Relaxed structures: MgTi2O5

In MgTi2O5, one Ti atom in 12 was replaced by Ag, Cd or Pb. All runs used one cell of 48 atoms, in which the atoms and the lattice relaxed.

Ag substituting for Ti in MgTi2O5 (Cmcm), 1 in 12, spin-polarized, relaxed in HSE06:
48
Lattice="5.634 -4.8678 0.0074 -5.634 -4.8678 0.0074 0 0.0152 -9.9781" pbc="T T T"
O -0.015 -6.675 -9.35
O -1.863 -1.807 -9.357
O 1.878 -1.803 -9.354
Ti 1.878 -6.178 -9.271
Ti -1.881 -6.144 -9.315
Ti 0.003 -1.276 -9.323
O -0.017 -9.287 -8.834
O -1.861 -4.419 -8.841
O 1.878 -4.418 -8.837
Mg -0.004 -7.821 -7.478
O -1.895 -6.959 -7.461
O 1.878 -6.978 -7.51
Mg -1.874 -2.954 -7.485
Mg 1.878 -2.924 -7.497
O 0.017 -2.091 -7.468
O 0.032 -9.282 -6.091
O -1.91 -4.415 -6.099
O 1.878 -4.399 -6.132
O 0.022 -6.641 -5.675
Ti -1.826 -6.16 -5.658
O -1.9 -1.773 -5.682
Ti -0.052 -1.292 -5.665
Ti 1.878 -6.18 -5.608
O 1.878 -1.782 -5.54
O 1.878 -7.889 -4.374
O -1.722 -7.822 -4.372
Ag 1.878 -3.524 -4.374
O -0.156 -2.954 -4.379
Ti 0.029 -8.462 -4.309
Ti -1.907 -3.595 -4.317
O 1.878 -5.422 -3.888
O -0.042 -0.437 -3.855
O -1.836 -5.305 -3.848
Mg -1.855 -6.779 -2.492
O 1.878 -2.709 -2.499
Mg -0.023 -1.911 -2.5
O 0.036 -7.647 -2.441
Mg 1.878 -6.783 -2.43
O -1.914 -2.78 -2.448
O -1.885 -5.32 -1.107
O 1.878 -5.314 -1.107
O 0.007 -0.452 -1.115
Ti -0.005 -8.438 -0.651
Ti -1.873 -3.571 -0.658
O -1.886 -7.934 -0.613
Ti 1.878 -3.597 -0.645
O 0.008 -3.067 -0.621
O 1.878 -7.922 -0.549

Ag substituting for Ti in MgTi2O5 (Cmcm), 1 in 12, spin-polarized, relaxed in PBEsol:
48
Lattice="5.6462 -4.8751 0.0066 -5.6462 -4.8751 0.0066 0 0.0136 -9.9747" pbc="T T T"
O -1.869 -1.807 -9.355
O 1.882 -1.804 -9.357
O -0.013 -6.682 -9.349
Ti -1.885 -6.156 -9.319
Ti 1.882 -6.187 -9.273
Ti 0.002 -1.281 -9.325
O -0.017 -9.299 -8.825
O -1.865 -4.424 -8.832
O 1.882 -4.421 -8.822
Mg -0.007 -7.819 -7.48
O -1.9 -6.966 -7.464
O 1.882 -6.991 -7.505
Mg -1.875 -2.944 -7.486
Mg 1.882 -2.916 -7.488
O 0.018 -2.091 -7.47
O 0.043 -9.292 -6.101
O -1.925 -4.417 -6.108
O 1.882 -4.414 -6.143
O 0.016 -6.653 -5.675
Ti -1.83 -6.17 -5.656
O -1.898 -1.778 -5.681
Ti -0.052 -1.294 -5.663
Ti 1.882 -6.194 -5.609
O 1.882 -1.777 -5.538
O 1.882 -7.899 -4.369
O -1.726 -7.834 -4.373
Ag 1.882 -3.533 -4.365
O -0.156 -2.959 -4.379
Ti 0.028 -8.474 -4.315
Ti -1.91 -3.599 -4.322
O 1.882 -5.448 -3.883
O -1.831 -5.316 -3.841
O -0.052 -0.44 -3.848
Mg -1.857 -6.804 -2.493
O 1.882 -2.71 -2.485
Mg -0.025 -1.928 -2.5
O 0.035 -7.663 -2.442
Mg 1.882 -6.81 -2.427
O -1.917 -2.788 -2.449
O -1.888 -5.331 -1.117
O 1.882 -5.324 -1.11
O 0.006 -0.456 -1.124
Ti -1.878 -3.576 -0.654
Ti -0.004 -8.451 -0.647
O -1.889 -7.949 -0.609
Ti 1.882 -3.598 -0.635
O 0.007 -3.074 -0.615
O 1.882 -7.938 -0.547

Ag substituting for Ti in MgTi2O5 (Cmcm), 1 in 12, spin-polarized, relaxed in r2SCAN:
48
Lattice="5.6531 -4.8808 0.0072 -5.6531 -4.8808 0.0072 0 0.0149 -9.9934" pbc="T T T"
O -0.014 -6.69 -9.36
O -1.871 -1.809 -9.367
O 1.884 -1.805 -9.366
Ti -1.887 -6.162 -9.328
Ti 1.884 -6.195 -9.282
Ti 0.002 -1.281 -9.335
O -0.018 -9.308 -8.841
O -1.866 -4.427 -8.848
O 1.884 -4.426 -8.839
Mg -0.006 -7.837 -7.491
O -1.901 -6.989 -7.476
O 1.884 -7.013 -7.52
Mg -1.879 -2.956 -7.498
Mg 1.884 -2.925 -7.506
O 0.017 -2.108 -7.483
O 1.884 -4.413 -6.156
O 0.036 -9.302 -6.109
O -1.921 -4.421 -6.116
O 0.019 -6.659 -5.689
Ti -1.833 -6.176 -5.67
O -1.903 -1.778 -5.696
Ti -0.052 -1.295 -5.677
Ti 1.884 -6.197 -5.622
O 1.884 -1.775 -5.562
O 1.884 -7.911 -4.374
O -1.728 -7.843 -4.374
Ag 1.884 -3.533 -4.374
O -0.157 -2.962 -4.381
Ti 0.028 -8.483 -4.315
Ti -1.913 -3.602 -4.322
O 1.884 -5.452 -3.889
O -0.048 -0.441 -3.855
O -1.837 -5.322 -3.848
Mg -1.858 -6.802 -2.496
O -1.92 -2.777 -2.452
O 1.884 -2.699 -2.492
Mg -0.026 -1.921 -2.503
O 0.036 -7.657 -2.445
Mg 1.884 -6.81 -2.431
O -1.891 -5.338 -1.117
O 1.884 -5.331 -1.114
O 0.007 -0.457 -1.124
Ti -0.004 -8.462 -0.653
Ti -1.88 -3.581 -0.66
O -1.892 -7.958 -0.616
O 1.884 -7.947 -0.554
Ti 1.884 -3.605 -0.645
O 0.008 -3.078 -0.624

Cd substituting for Ti in MgTi2O5 (Cmcm), 1 in 12, spin-polarized, relaxed in HSE06:
48
Lattice="5.6113 -4.8834 -0.001 -5.6113 -4.8834 -0.001 0 -0.0022 -10.0821" pbc="T T T"
O 0.003 -6.708 -9.463
O -1.873 -1.824 -9.462
O 1.87 -1.828 -9.461
Ti -1.866 -6.187 -9.401
Ti 1.87 -6.196 -9.417
Ti -0.004 -1.304 -9.4
O -0.001 -9.335 -8.948
O -1.87 -4.452 -8.947
O 1.87 -4.451 -8.929
Mg -0.024 -7.872 -7.584
O -1.873 -6.992 -7.59
O 1.87 -7.05 -7.619
Mg -1.846 -2.989 -7.583
O 0.002 -2.108 -7.589
Mg 1.87 -2.957 -7.548
O -0.028 -9.293 -6.172
O 1.87 -4.492 -6.221
O -1.842 -4.41 -6.171
O -0.01 -6.711 -5.762
Ti -1.874 -6.152 -5.759
Ti 1.87 -6.235 -5.839
O -1.86 -1.827 -5.761
O 1.87 -1.682 -5.789
Ti 0.003 -1.269 -5.758
Ti -0.005 -8.459 -4.378
O 1.87 -7.923 -4.45
O -1.763 -7.819 -4.391
Ti -1.866 -3.575 -4.377
O -0.107 -2.935 -4.39
Cd 1.87 -3.578 -4.278
O 1.87 -5.769 -3.968
O -1.851 -5.298 -3.927
O -0.019 -0.415 -3.926
O 0.019 -7.701 -2.477
Mg -1.831 -6.747 -2.519
O -1.889 -2.817 -2.476
Mg -0.04 -1.864 -2.518
Mg 1.87 -6.874 -2.366
O 1.87 -2.626 -2.373
O -1.84 -5.335 -1.116
O 1.87 -5.308 -1.123
O -0.03 -0.452 -1.115
Ti -0.018 -8.483 -0.661
Ti -1.852 -3.599 -0.66
O -1.868 -7.955 -0.586
O 1.87 -7.951 -0.58
Ti 1.87 -3.576 -0.604
O -0.003 -3.071 -0.585

Cd substituting for Ti in MgTi2O5 (Cmcm), 1 in 12, spin-polarized, relaxed in PBEsol:
48
Lattice="5.6306 -4.897 -0.0081 -5.6306 -4.897 -0.0081 0 -0.017 -10.0349" pbc="T T T"
O -0.004 -6.734 -9.425
Ti -1.874 -6.213 -9.384
Ti 1.877 -6.223 -9.361
O -1.873 -1.837 -9.417
O 1.877 -1.846 -9.416
Ti -0.003 -1.316 -9.376
O 0.009 -9.37 -8.911
O -1.885 -4.473 -8.902
O 1.877 -4.474 -8.878
Mg -0.013 -7.893 -7.558
O 1.877 -7.08 -7.589
Mg -1.864 -2.996 -7.55
O -1.881 -7.013 -7.548
Mg 1.877 -2.958 -7.535
O 0.004 -2.116 -7.54
O 1.877 -4.523 -6.266
O -0.026 -9.346 -6.164
O -1.851 -4.449 -6.156
O 0 -6.742 -5.74
Ti 1.877 -6.261 -5.736
Ti -1.85 -6.203 -5.725
O -1.877 -1.845 -5.732
O 1.877 -1.747 -5.715
Ti -0.027 -1.306 -5.717
Ti 0.018 -8.517 -4.369
O 1.877 -8.012 -4.449
O -1.742 -7.84 -4.387
Ti -1.895 -3.62 -4.361
O -0.135 -2.943 -4.379
Cd 1.877 -3.575 -4.313
O 1.877 -5.635 -3.971
O -1.841 -5.344 -3.894
O -0.036 -0.447 -3.886
O 0.035 -7.719 -2.486
Mg -1.838 -6.805 -2.506
O -1.912 -2.822 -2.478
Mg -0.039 -1.908 -2.498
Mg 1.877 -6.856 -2.425
O 1.877 -2.644 -2.363
O -1.853 -5.348 -1.129
O 1.877 -5.322 -1.133
O -0.024 -0.451 -1.121
Ti -0.006 -8.495 -0.665
Ti -1.871 -3.598 -0.657
O -1.865 -7.975 -0.599
O 1.877 -7.963 -0.586
Ti 1.877 -3.58 -0.64
O -0.012 -3.078 -0.591

Cd substituting for Ti in MgTi2O5 (Cmcm), 1 in 12, spin-polarized, relaxed in r2SCAN:
48
Lattice="5.6366 -4.8957 -0.0063 -5.6366 -4.8957 -0.0063 0 -0.0132 -10.072" pbc="T T T"
O 0.001 -6.728 -9.451
Ti -1.874 -6.211 -9.403
Ti 1.879 -6.212 -9.403
O -1.88 -1.832 -9.445
O 1.879 -1.841 -9.449
Ti -0.005 -1.316 -9.397
O 0.005 -9.363 -8.94
O -1.884 -4.468 -8.934
O 1.879 -4.467 -8.912
Mg -0.019 -7.895 -7.584
O 1.879 -7.09 -7.612
O -1.882 -7.028 -7.581
Mg -1.86 -2.999 -7.577
Mg 1.879 -2.961 -7.557
O 0.004 -2.132 -7.575
O 1.879 -4.511 -6.258
O -0.024 -9.331 -6.182
O -1.855 -4.435 -6.175
O -0.006 -6.734 -5.765
Ti 1.879 -6.265 -5.808
Ti -1.872 -6.19 -5.756
O -1.873 -1.839 -5.758
O 1.879 -1.722 -5.761
Ti -0.006 -1.294 -5.749
O 1.879 -7.977 -4.455
Ti 0.006 -8.5 -4.377
O -1.758 -7.848 -4.394
Ti -1.885 -3.605 -4.37
O -0.121 -2.953 -4.388
Cd 1.879 -3.588 -4.298
O 1.879 -5.702 -3.982
O -1.855 -5.335 -3.912
O -0.024 -0.439 -3.906
O 0.028 -7.705 -2.49
Mg -1.841 -6.787 -2.515
O -1.907 -2.809 -2.484
Mg -0.038 -1.891 -2.508
Mg 1.879 -6.868 -2.403
O 1.879 -2.63 -2.367
O -1.85 -5.349 -1.129
O 1.879 -5.32 -1.136
O -0.028 -0.454 -1.123
Ti -0.009 -8.498 -0.669
Ti -1.87 -3.602 -0.663
O -1.868 -7.973 -0.6
O 1.879 -7.966 -0.595
Ti 1.879 -3.572 -0.639
O -0.011 -3.077 -0.594

Pb substituting for Ti in MgTi2O5 (Cmcm), 1 in 12, relaxed in HSE06:
48
Lattice="5.6111 -4.8948 -0.0217 -5.6111 -4.8948 -0.0217 0 -0.0446 -10.0666" pbc="T T T"
O -0.005 -6.756 -9.473
O -1.866 -1.861 -9.451
O 1.87 -1.869 -9.45
Ti -1.87 -6.226 -9.417
Ti 1.87 -6.244 -9.424
Ti 0 -1.332 -9.396
O 0.006 -9.389 -8.974
O -1.876 -4.494 -8.952
O 1.87 -4.494 -8.956
Mg -0.016 -7.922 -7.606
O 1.87 -7.091 -7.633
O -1.881 -7.035 -7.588
Mg -1.855 -3.027 -7.585
Mg 1.87 -3.026 -7.566
O 0.011 -2.14 -7.566
O 1.87 -4.559 -6.271
O -0.04 -9.365 -6.209
O -1.831 -4.47 -6.188
O 0 -6.765 -5.766
Ti 1.87 -6.293 -5.803
Ti -1.832 -6.207 -5.771
O -1.871 -1.87 -5.745
O 1.87 -1.816 -5.687
Ti -0.038 -1.312 -5.749
O 1.87 -8.058 -4.521
Ti 0.032 -8.524 -4.402
O -1.76 -7.873 -4.417
Ti -1.902 -3.629 -4.38
O -0.11 -2.978 -4.396
Pb 1.87 -3.631 -4.3
O 1.87 -5.623 -3.963
O -1.829 -5.348 -3.936
O -0.042 -0.453 -3.915
O 0.036 -7.719 -2.523
Mg -1.811 -6.765 -2.52
Mg 1.87 -6.841 -2.463
O -1.906 -2.824 -2.501
Mg -0.059 -1.87 -2.498
O 1.87 -2.638 -2.407
O 1.87 -5.305 -1.154
O -1.846 -5.331 -1.134
O -0.024 -0.437 -1.113
Ti -0.007 -8.485 -0.699
Ti -1.863 -3.59 -0.677
O -1.86 -7.956 -0.635
O 1.87 -7.941 -0.614
Ti 1.87 -3.579 -0.633
O -0.01 -3.061 -0.613

Pb substituting for Ti in MgTi2O5 (Cmcm), 1 in 12, relaxed in PBEsol:
48
Lattice="5.6243 -4.9035 -0.0226 -5.6243 -4.9035 -0.0226 0 -0.0466 -10.0645" pbc="T T T"
O -0.004 -6.768 -9.474
O -1.871 -1.864 -9.451
O 1.875 -1.87 -9.451
Ti 1.875 -6.258 -9.432
Ti -1.876 -6.24 -9.423
Ti 0.001 -1.336 -9.4
O 0.007 -9.405 -8.965
O -1.882 -4.502 -8.942
O 1.875 -4.503 -8.944
Mg -0.019 -7.923 -7.61
O 1.875 -7.108 -7.635
O -1.888 -7.046 -7.589
Mg -1.856 -3.019 -7.588
Mg 1.875 -3.018 -7.563
O 0.013 -2.142 -7.566
O 1.875 -4.575 -6.284
O -0.034 -9.375 -6.217
O -1.841 -4.472 -6.194
O -0.004 -6.775 -5.772
Ti 1.875 -6.318 -5.809
Ti -1.837 -6.219 -5.769
O -1.871 -1.872 -5.749
O 1.875 -1.815 -5.687
Ti -0.038 -1.316 -5.746
O 1.875 -8.063 -4.522
Ti 0.032 -8.538 -4.41
O -1.756 -7.875 -4.417
Ti -1.907 -3.634 -4.388
O -0.119 -2.972 -4.394
Pb 1.875 -3.649 -4.295
O 1.875 -5.66 -3.959
O -1.827 -5.358 -3.931
O -0.047 -0.454 -3.908
O 0.037 -7.741 -2.522
Mg 1.875 -6.876 -2.455
Mg -1.811 -6.79 -2.521
O -1.912 -2.837 -2.499
Mg -0.064 -1.886 -2.498
O 1.875 -2.626 -2.395
O 1.875 -5.318 -1.162
O -1.846 -5.345 -1.142
O -0.029 -0.441 -1.119
Ti -0.008 -8.5 -0.695
Ti -1.866 -3.596 -0.672
O -1.866 -7.974 -0.631
O 1.875 -7.961 -0.608
Ti 1.875 -3.584 -0.625
O -0.009 -3.071 -0.609

Pb substituting for Ti in MgTi2O5 (Cmcm), 1 in 12, relaxed in r2SCAN:
48
Lattice="5.6309 -4.9079 -0.0222 -5.6309 -4.9079 -0.0222 0 -0.0459 -10.0792" pbc="T T T"
O -0.005 -6.772 -9.481
O -1.872 -1.864 -9.458
O 1.877 -1.872 -9.459
Ti 1.877 -6.263 -9.436
Ti -1.877 -6.244 -9.429
Ti 0 -1.336 -9.406
O 0.006 -9.411 -8.978
O -1.883 -4.503 -8.955
O 1.877 -4.503 -8.961
Mg -0.017 -7.938 -7.617
O -1.889 -7.066 -7.598
O 1.877 -7.124 -7.643
Mg -1.86 -3.03 -7.595
Mg 1.877 -3.028 -7.577
O 0.012 -2.158 -7.576
O 1.877 -4.57 -6.289
O -0.038 -9.385 -6.225
O -1.839 -4.477 -6.202
O -0.001 -6.781 -5.781
Ti 1.877 -6.314 -5.815
Ti -1.839 -6.225 -5.78
O -1.876 -1.873 -5.759
Ti -0.038 -1.317 -5.758
O 1.877 -1.818 -5.698
O 1.877 -8.079 -4.525
Ti 0.032 -8.547 -4.408
O -1.763 -7.892 -4.418
Ti -1.909 -3.639 -4.386
O -0.114 -2.984 -4.396
Pb 1.877 -3.646 -4.301
O 1.877 -5.653 -3.964
O -1.831 -5.366 -3.935
O -0.046 -0.458 -3.912
O 0.038 -7.731 -2.527
Mg 1.877 -6.869 -2.463
Mg -1.815 -6.789 -2.524
O -1.915 -2.823 -2.504
Mg -0.062 -1.881 -2.502
O 1.877 -2.623 -2.406
O 1.877 -5.322 -1.165
O -1.851 -5.35 -1.143
O -0.026 -0.442 -1.121
Ti -0.007 -8.507 -0.701
Ti -1.87 -3.599 -0.679
O -1.867 -7.98 -0.641
O 1.877 -7.966 -0.616
Ti 1.877 -3.587 -0.636
O -0.01 -3.072 -0.618
